Relaxed structures: PbO

A uniaxial stress strained a sheet of PbO in its plane, at right angles to a shortest lattice vector. Positive strain is tensile. The atoms and the rest of the lattice relaxed, so that the only stress is the imposed one.

A sheet of PbO, -3% uniaxial strain in its plane, at right angles to a shortest lattice vector, relaxed in PBE (VASP):
4
Lattice="0 4.1711 0 -3.9265 0 0 0 0 15.4435" pbc="T T F"
Pb 0 2.086 6.526
O 0 0 7.655
O -1.963 2.086 7.789
Pb -1.963 0 8.917

A sheet of PbO, -1.5% uniaxial strain in its plane, at right angles to a shortest lattice vector, relaxed in PBE (VASP):
4
Lattice="0 4.1101 0 -3.9872 0 0 0 0 15.4435" pbc="T T F"
Pb 0 2.055 6.525
O 0 0 7.688
O -1.994 2.055 7.755
Pb -1.994 0 8.919

A sheet of PbO, +1.5% uniaxial strain in its plane, at right angles to a shortest lattice vector, relaxed in PBE (VASP):
4
Lattice="0 3.9865 0 -4.1086 0 0 0 0 15.4435" pbc="T T F"
Pb 0 1.993 6.524
O -2.054 1.993 7.688
O 0 0 7.755
Pb -2.054 0 8.919

A sheet of PbO, +3% uniaxial strain in its plane, at right angles to a shortest lattice vector, relaxed in PBE (VASP):
4
Lattice="0 3.928 0 -4.1694 0 0 0 0 15.4435" pbc="T T F"
Pb 0 1.964 6.526
O -2.085 1.964 7.655
O 0 0 7.788
Pb -2.085 0 8.918

A sheet of PbO, +3% uniaxial strain in its plane, at right angles to a shortest lattice vector, other dimensions held, relaxed in PBE (VASP):
4
Lattice="0 4.0479 0 -4.1694 0 0 0 0 15.4435" pbc="T T F"
Pb 0 2.024 6.549
O -2.085 2.024 7.689
O 0 0 7.755
Pb -2.085 0 8.895
